Relaxed structures: CaBi2TiO6

Hydrostatic pressure was applied to CaBi2TiO6. The atoms and the lattice relaxed at each pressure.

CaBi2TiO6 (R3), relaxed in HSE06 (VASP):
{"group": "R3", "cell": {"a": 5.786, "c": 14.679}, "sites": [["Bi", "3a", 0, 0, 0.2182], ["Bi", "3a", 0, 0, 0.711], ["Ca", "3a", 0, 0, 0.9994], ["O", "9b", 0.0316, 0.7553, 0.6041], ["O", "9b", 0.0975, 0.3398, 0.1133], ["Ti", "3a", 0, 0, 0.5032]]}

CaBi2TiO6 (R3), at 4 GPa, relaxed in HSE06 (VASP):
{"group": "R3", "cell": {"a": 5.738, "c": 14.216}, "sites": [["Bi", "3a", 0, 0, 0.2823], ["Bi", "3a", 0, 0, 0.7776], ["Ca", "3a", 0, 0, 0.0021], ["O", "9b", 0.0069, 0.4231, 0.2228], ["O", "9b", 0.0867, 0.6946, 0.0628], ["Ti", "3a", 0, 0, 0.4972]]}

CaBi2TiO6 (R3), at 4 GPa, relaxed in PBEsol (Quantum ESPRESSO):
{"group": "R3", "cell": {"a": 5.72, "c": 14.018}, "sites": [["Bi", "3a", 0, 0, 0.2769], ["Bi", "3a", 0, 0, 0.7736], ["Ca", "3a", 0, 0, 0.0017], ["O", "9b", 0.0079, 0.418, 0.2251], ["O", "9b", 0.0855, 0.6959, 0.0638], ["Ti", "3a", 0, 0, 0.4974]]}

CaBi2TiO6 (R3), at 4 GPa, relaxed in r2SCAN (VASP):
{"group": "R3", "cell": {"a": 5.759, "c": 14.121}, "sites": [["Bi", "3a", 0, 0, 0.2249], ["Bi", "3a", 0, 0, 0.7209], ["Ca", "3a", 0, 0, 0.9978], ["O", "9b", 0.0273, 0.7526, 0.6036], ["O", "9b", 0.0869, 0.3404, 0.109], ["Ti", "3a", 0, 0, 0.5026]]}

CaBi2TiO6 (R3), at 8 GPa, relaxed in HSE06 (VASP):
{"group": "R3", "cell": {"a": 5.706, "c": 13.862}, "sites": [["Bi", "3a", 0, 0, 0.2776], ["Bi", "3a", 0, 0, 0.7744], ["Ca", "3a", 0, 0, 0.0035], ["O", "9b", 0.0067, 0.42, 0.2248], ["O", "9b", 0.0865, 0.6934, 0.0629], ["Ti", "3a", 0, 0, 0.4975]]}

CaBi2TiO6 (R3), at 8 GPa, relaxed in PBEsol (Quantum ESPRESSO):
{"group": "R3", "cell": {"a": 5.693, "c": 13.678}, "sites": [["Bi", "3a", 0, 0, 0.2729], ["Bi", "3a", 0, 0, 0.7706], ["Ca", "3a", 0, 0, 0.003], ["O", "9b", 0.0073, 0.417, 0.2269], ["O", "9b", 0.0861, 0.6957, 0.0637], ["Ti", "3a", 0, 0, 0.498]]}

CaBi2TiO6 (R3), at 8 GPa, relaxed in r2SCAN (VASP):
{"group": "R3", "cell": {"a": 5.73, "c": 13.785}, "sites": [["Bi", "3a", 0, 0, 0.2749], ["Bi", "3a", 0, 0, 0.7722], ["Ca", "3a", 0, 0, 0.0037], ["O", "9b", 0.0068, 0.4181, 0.2262], ["O", "9b", 0.0861, 0.6931, 0.063], ["Ti", "3a", 0, 0, 0.4978]]}

CaBi2TiO6 (R3), at 16 GPa, relaxed in HSE06 (VASP):
{"group": "R3", "cell": {"a": 5.662, "c": 13.283}, "sites": [["Bi", "3a", 0, 0, 0.2706], ["Bi", "3a", 0, 0, 0.7692], ["Ca", "3a", 0, 0, 0.0065], ["O", "9b", 0.0063, 0.4175, 0.228], ["O", "9b", 0.0867, 0.6916, 0.0624], ["Ti", "3a", 0, 0, 0.4985]]}

CaBi2TiO6 (R3), at 16 GPa, relaxed in PBEsol (Quantum ESPRESSO):
{"group": "R3", "cell": {"a": 5.653, "c": 13.109}, "sites": [["Bi", "3a", 0, 0, 0.2665], ["Bi", "3a", 0, 0, 0.7652], ["Ca", "3a", 0, 0, 0.006], ["O", "9b", 0.0067, 0.416, 0.2299], ["O", "9b", 0.0871, 0.6947, 0.0632], ["Ti", "3a", 0, 0, 0.4992]]}

CaBi2TiO6 (R3), at 16 GPa, relaxed in r2SCAN (VASP):
{"group": "R3", "cell": {"a": 5.687, "c": 13.227}, "sites": [["Bi", "3a", 0, 0, 0.2685], ["Bi", "3a", 0, 0, 0.7673], ["Ca", "3a", 0, 0, 0.0068], ["O", "9b", 0.0065, 0.4163, 0.2291], ["O", "9b", 0.0864, 0.6913, 0.0624], ["Ti", "3a", 0, 0, 0.4988]]}
